Relaxed structures: Ta2O5

One point defect at a time was put into Ta2O5: O vacancy (site 2 of 3); Ta vacancy; H interstitial. The perfect cell has 42 atoms. Its lattice was held, and the atoms relaxed.

Ta2O5 (Cmcm), relaxed in r2SCAN:
{"group": "Cmcm", "cell": {"a": 3.805, "b": 10.022, "c": 10.307}, "sites": [["O", "4c", 0, 0.1904, 0.25], ["O", "8f", 0, 0.0465, 0.6108], ["O", "8f", 0, 0.3206, 0.5438], ["Ta", "8f", 0, 0.1319, 0.0731]]}

Ta2O5 (Cmcm), relaxed in PBEsol:
{"group": "Cmcm", "cell": {"a": 3.802, "b": 10.047, "c": 10.257}, "sites": [["O", "4c", 0, 0.1895, 0.25], ["O", "8f", 0, 0.0467, 0.6116], ["O", "8f", 0, 0.3202, 0.5436], ["Ta", "8f", 0, 0.1316, 0.0719]]}

Ta2O5 (Cmcm), relaxed in r2SCAN+D3(BJ)-ATM:
{"group": "Cmcm", "cell": {"a": 3.804, "b": 9.988, "c": 10.275}, "sites": [["O", "4c", 0, 0.192, 0.25], ["O", "8f", 0, 0.0467, 0.6114], ["O", "8f", 0, 0.3208, 0.5438], ["Ta", "8f", 0, 0.1321, 0.0731]]}

A neutral O vacancy (site 2 of 3) in Ta2O5 (Cmcm), 42-atom cell, relaxed in r2SCAN:
{"group": "C2/m", "cell": {"a": 10.022, "b": 11.414, "c": 10.307, "beta": 90.0}, "sites": [["O", "2b", 0, 0.5, 0], ["O", "4i", 0.0454, 0.5, 0.3873], ["O", "4i", 0.1758, 0, 0.9571], ["O", "4i", 0.1797, 0, 0.5442], ["O", "4i", 0.1854, 0.5, 0.7453], ["O", "8j", 0.0461, 0.1675, 0.3881], ["O", "8j", 0.0472, 0.1713, 0.1112], ["O", "8j", 0.1808, 0.3332, 0.5455], ["O", "8j", 0.1862, 0.3324, 0.9551], ["O", "8j", 0.1923, 0.1648, 0.7488], ["Ta", "4i", 0.1333, 0.5, 0.5618], ["Ta", "4i", 0.1685, 0.5, 0.9218], ["Ta", "8j", 0.1313, 0.1716, 0.9231], ["Ta", "8j", 0.1317, 0.1673, 0.5712]]}

A neutral O vacancy (site 2 of 3) in Ta2O5 (Cmcm), 42-atom cell, relaxed in PBEsol:
{"group": "C2/m", "cell": {"a": 10.047, "b": 11.407, "c": 10.257, "beta": 90.0}, "sites": [["O", "2b", 0, 0.5, 0], ["O", "4i", 0.0451, 0.5, 0.3864], ["O", "4i", 0.175, 0, 0.9574], ["O", "4i", 0.1798, 0, 0.544], ["O", "4i", 0.1842, 0.5, 0.7453], ["O", "8j", 0.0462, 0.1677, 0.3873], ["O", "8j", 0.0474, 0.1715, 0.1119], ["O", "8j", 0.1813, 0.3332, 0.5456], ["O", "8j", 0.1865, 0.3325, 0.9553], ["O", "8j", 0.1915, 0.1648, 0.7487], ["Ta", "4i", 0.1332, 0.5, 0.56], ["Ta", "4i", 0.1686, 0.5, 0.9226], ["Ta", "8j", 0.1309, 0.1715, 0.924], ["Ta", "8j", 0.1314, 0.1674, 0.5699]]}

A neutral O vacancy (site 2 of 3) in Ta2O5 (Cmcm), 42-atom cell, relaxed in r2SCAN+D3(BJ)-ATM:
{"group": "C2/m", "cell": {"a": 9.988, "b": 11.411, "c": 10.275, "beta": 90.0}, "sites": [["O", "2b", 0, 0.5, 0], ["O", "4i", 0.0455, 0.5, 0.3866], ["O", "4i", 0.1755, 0, 0.9566], ["O", "4i", 0.1794, 0, 0.5443], ["O", "4i", 0.1877, 0.5, 0.745], ["O", "8j", 0.0464, 0.1675, 0.3876], ["O", "8j", 0.0475, 0.1712, 0.1116], ["O", "8j", 0.1805, 0.3332, 0.5453], ["O", "8j", 0.1859, 0.3325, 0.9552], ["O", "8j", 0.1939, 0.1649, 0.7487], ["Ta", "4i", 0.1335, 0.5, 0.5618], ["Ta", "4i", 0.1689, 0.5, 0.9217], ["Ta", "8j", 0.1315, 0.1716, 0.923], ["Ta", "8j", 0.1319, 0.1673, 0.5712]]}

A neutral Ta vacancy in Ta2O5 (Cmcm), 42-atom cell, spin-polarized, relaxed in r2SCAN:
41
Lattice="5.7071 5.0108 0 -5.7071 5.0108 0 0 0 10.3074" pbc="T T T"
O 1.906 5.38 -0.001
O -1.827 1.933 0.449
O 1.896 1.938 0.498
O -0.125 6.854 0.458
Ta -0.092 1.491 0.793
Ta -1.893 6.309 0.784
O 0.054 9.6 1.052
O -1.838 4.517 1.207
O -1.993 6.893 2.644
O 1.901 7.011 2.635
O 0.014 1.846 2.657
O -1.791 4.48 4.074
O 1.907 4.615 4.139
O -0.083 9.485 4.081
Ta 1.904 6.525 4.292
Ta -1.871 6.266 4.421
Ta -0.041 1.252 4.472
O 1.89 1.736 4.724
O -1.891 1.783 4.794
O -0.017 6.796 4.775
O 0.006 3.136 5.636
O -1.91 8.146 5.629
O 1.899 8.206 5.661
Ta 1.899 3.531 5.851
Ta -1.889 3.647 6.007
Ta -0.025 8.632 5.985
O -1.978 5.439 6.347
O 1.891 5.353 6.285
O 0.028 0.406 6.368
O 1.914 3.033 7.704
O -1.72 3.097 7.801
O -0.134 8.052 7.794
O 1.782 5.489 8.979
O -2.039 5.497 9.26
O 0.016 0.371 9.378
Ta 1.937 3.504 9.506
O 1.923 8.285 9.603
Ta -1.956 3.656 9.668
Ta 0.077 8.436 9.668
O 0.068 3.281 9.947
O 3.745 3.317 9.928

A neutral Ta vacancy in Ta2O5 (Cmcm), 42-atom cell, spin-polarized, relaxed in r2SCAN+D3(BJ)-ATM:
41
Lattice="5.7054 4.9941 0 -5.7054 4.9941 0 0 0 10.275" pbc="T T T"
O -1.827 1.922 0.449
O 1.896 1.935 0.498
O -0.123 6.826 0.464
Ta -0.09 1.489 0.793
Ta -1.895 6.29 0.785
O 0.061 9.567 1.057
O -1.845 4.5 1.212
O -1.996 6.885 2.638
O 1.901 6.993 2.614
O 0.018 1.857 2.652
O -1.795 4.459 4.056
O 1.905 4.594 4.112
O -0.079 9.449 4.063
Ta 1.903 6.501 4.269
Ta -1.872 6.244 4.409
Ta -0.04 1.246 4.459
O 1.889 1.724 4.713
O -1.892 1.771 4.777
O -0.015 6.767 4.757
O 0.007 3.127 5.618
O -1.91 8.12 5.609
O 1.898 8.176 5.645
Ta 1.899 3.52 5.833
Ta -1.889 3.629 5.989
Ta -0.024 8.597 5.969
O 1.891 5.34 6.263
O -1.974 5.42 6.333
O 0.026 0.403 6.356
O 1.916 3.014 7.682
O -1.715 3.07 7.779
O -0.141 8.009 7.773
O 1.774 5.479 8.933
O -2.039 5.481 9.228
O 0.022 0.372 9.344
Ta 1.937 3.501 9.479
Ta -1.957 3.642 9.639
O 1.922 8.253 9.568
Ta 0.078 8.405 9.642
O 0.069 3.28 9.921
O 3.745 3.316 9.906
O 1.904 5.384 10.261

A neutral H interstitial in Ta2O5 (Cmcm), 42-atom cell, relaxed in r2SCAN:
43
Lattice="5.7071 5.0108 0 -5.7071 5.0108 0 0 0 10.3074" pbc="T T T"
O -1.906 1.758 0.422
O 1.906 1.758 0.422
O 0 6.775 0.403
Ta 0 1.308 0.677
Ta -1.903 6.287 0.71
Ta 1.903 6.287 0.71
O -1.897 4.501 1.107
O 1.897 4.501 1.107
O 0 9.537 1.079
O 0 1.887 2.524
O -1.883 6.871 2.542
O 1.883 6.871 2.542
O -1.904 4.485 3.972
O 1.904 4.485 3.972
O 0 9.587 4.119
Ta 0 1.391 4.323
Ta -1.918 6.27 4.352
Ta 1.918 6.27 4.352
O -1.906 1.751 4.668
O 1.906 1.751 4.668
O 0 6.764 4.704
O 0 3.142 5.564
O -1.904 8.149 5.58
O 1.904 8.149 5.58
Ta 0 8.537 5.846
Ta -1.915 3.628 5.886
Ta 1.915 3.628 5.886
O -1.916 5.413 6.266
O 1.916 5.413 6.266
O 0 0.426 6.376
H 0 0.7 7.323
O -1.878 3.023 7.698
O 1.878 3.023 7.698
O 0 8.112 7.686
O 0 0.425 9.079
O -1.912 5.424 9.119
O 1.912 5.424 9.119
Ta -1.908 3.641 9.521
Ta 1.908 3.641 9.521
Ta 0 8.638 9.546
O 0 3.157 9.811
O -1.9 8.172 9.803
O 1.9 8.172 9.803

A neutral H interstitial in Ta2O5 (Cmcm), 42-atom cell, relaxed in PBEsol:
43
Lattice="5.7037 5.0233 0 -5.7037 5.0233 0 0 0 10.2567" pbc="T T T"
O -1.905 1.769 0.415
O 1.905 1.769 0.415
O 0 6.799 0.398
Ta 0 1.318 0.66
Ta -1.901 6.303 0.694
Ta 1.901 6.303 0.694
O -1.894 4.514 1.108
O 1.894 4.514 1.108
O 0 9.569 1.073
O 0 1.881 2.512
O -1.884 6.881 2.528
O 1.884 6.881 2.528
O -1.902 4.493 3.944
O 1.902 4.493 3.944
O 0 9.609 4.09
Ta 0 1.389 4.316
Ta -1.916 6.281 4.342
Ta 1.916 6.281 4.342
O -1.905 1.757 4.647
O 1.905 1.757 4.647
O 0 6.779 4.678
O 0 3.146 5.54
O -1.902 8.164 5.548
O 1.902 8.164 5.548
Ta -1.914 3.638 5.844
Ta 1.914 3.638 5.844
Ta 0 8.564 5.81
O -1.916 5.427 6.241
O 1.916 5.427 6.241
O 0 0.417 6.357
H 0 0.663 7.338
O -1.882 3.041 7.66
O 1.882 3.041 7.66
O 0 8.138 7.651
O 0 0.43 9.011
O -1.913 5.443 9.064
O 1.913 5.443 9.064
Ta -1.908 3.657 9.484
Ta 1.908 3.657 9.484
Ta 0 8.665 9.509
O 0 3.165 9.76
O -1.898 8.193 9.758
O 1.898 8.193 9.758

A neutral H interstitial in Ta2O5 (Cmcm), 42-atom cell, relaxed in r2SCAN+D3(BJ)-ATM:
43
Lattice="5.7054 4.9941 0 -5.7054 4.9941 0 0 0 10.275" pbc="T T T"
O -1.905 1.75 0.42
O 1.905 1.75 0.42
O 0 6.75 0.402
Ta 0 1.306 0.676
Ta -1.902 6.269 0.708
Ta 1.902 6.269 0.708
O -1.896 4.484 1.108
O 1.896 4.484 1.108
O 0 9.504 1.083
O 0 1.899 2.516
O -1.883 6.864 2.534
O 1.883 6.864 2.534
O -1.903 4.467 3.954
O 1.903 4.467 3.954
O 0 9.551 4.097
Ta 0 1.387 4.309
Ta -1.918 6.25 4.338
Ta 1.918 6.25 4.338
O -1.905 1.741 4.654
O 1.905 1.741 4.654
O 0 6.737 4.688
O 0 3.134 5.549
O -1.903 8.124 5.561
O 1.903 8.124 5.561
Ta 0 8.507 5.827
Ta -1.914 3.613 5.868
Ta 1.914 3.613 5.868
O -1.916 5.397 6.251
O 1.916 5.397 6.251
O 0 0.426 6.359
H 0 0.701 7.307
O -1.878 2.997 7.674
O 1.878 2.997 7.674
O 0 8.071 7.662
O 0 0.426 9.045
O -1.912 5.409 9.085
O 1.912 5.409 9.085
Ta -1.907 3.627 9.491
Ta 1.907 3.627 9.491
Ta 0 8.608 9.515
O 0 3.149 9.78
O -1.9 8.148 9.773
O 1.9 8.148 9.773
